Relaxed structures: Ta16AgAu

In Ta16AgAu, every Ta atom was replaced by Nb, Mo or W. Each began in the structure of Ta16AgAu, and the atoms and the lattice relaxed within its symmetry.

Nb16AgAu (C2/m), relaxed in PBEsol:
{"group": "C2/m", "cell": {"a": 10.237, "b": 9.684, "c": 6.721, "beta": 109.17}, "sites": [["Ag", "2a", 0, 0, 0], ["Au", "2c", 0, 0, 0.5], ["Nb", "4g", 0, 0.3324, 0], ["Nb", "4h", 0, 0.3316, 0.5], ["Nb", "4i", 0.1682, 0.5, 0.8336], ["Nb", "4i", 0.1687, 0.5, 0.3345], ["Nb", "8j", 0.169, 0.1691, 0.3343], ["Nb", "8j", 0.1691, 0.169, 0.835]]}

Mo16AgAu (C2/m), relaxed in PBEsol:
{"group": "C2/m", "cell": {"a": 9.956, "b": 9.428, "c": 6.299, "beta": 108.61}, "sites": [["Ag", "2a", 0, 0, 0], ["Au", "2c", 0, 0, 0.5], ["Mo", "4g", 0, 0.3328, 0], ["Mo", "4h", 0, 0.3334, 0.5], ["Mo", "4i", 0.1665, 0.5, 0.8333], ["Mo", "4i", 0.1666, 0.5, 0.3337], ["Mo", "8j", 0.1725, 0.1724, 0.8369], ["Mo", "8j", 0.1733, 0.1728, 0.337]]}

W16AgAu (C2/m), relaxed in PBEsol:
{"group": "C2/m", "cell": {"a": 10.007, "b": 9.483, "c": 6.349, "beta": 108.49}, "sites": [["Ag", "2a", 0, 0, 0], ["Au", "2c", 0, 0, 0.5], ["W", "4g", 0, 0.3326, 0], ["W", "4h", 0, 0.3333, 0.5], ["W", "4i", 0.1666, 0.5, 0.3335], ["W", "4i", 0.1671, 0.5, 0.8335], ["W", "8j", 0.1713, 0.1711, 0.8357], ["W", "8j", 0.1719, 0.1718, 0.3361]]}

Mo16AgAu (C2/m), held on the lattice of Ta16AgAu, relaxed in r2SCAN (doubtful: the cells may differ in a second way, such as a distortion that only some of them made, so their differences needn't come from the stated change):
{"group": "C2/m", "cell": {"a": 10.281, "b": 9.683, "c": 6.875, "beta": 109.59}, "sites": [["Ag", "2a", 0, 0, 0], ["Au", "2c", 0, 0, 0.5], ["Mo", "4g", 0, 0.3352, 0], ["Mo", "4h", 0, 0.3349, 0.5], ["Mo", "4i", 0.1633, 0.5, 0.8266], ["Mo", "4i", 0.1657, 0.5, 0.3278], ["Mo", "8j", 0.1749, 0.1759, 0.8551], ["Mo", "8j", 0.1759, 0.1755, 0.3552]]}

Mo16AgAu (C2/m), held on the lattice of Ta16AgAu, relaxed in PBEsol (doubtful: the cells may differ in a second way, such as a distortion that only some of them made, so their differences needn't come from the stated change):
{"group": "C2/m", "cell": {"a": 10.221, "b": 9.636, "c": 6.805, "beta": 109.48}, "sites": [["Ag", "2a", 0, 0, 0], ["Au", "2c", 0, 0, 0.5], ["Mo", "4g", 0, 0.3356, 0], ["Mo", "4h", 0, 0.3353, 0.5], ["Mo", "4i", 0.1635, 0.5, 0.8299], ["Mo", "4i", 0.1655, 0.5, 0.3304], ["Mo", "8j", 0.1744, 0.1755, 0.8472], ["Mo", "8j", 0.1755, 0.1754, 0.3487]]}
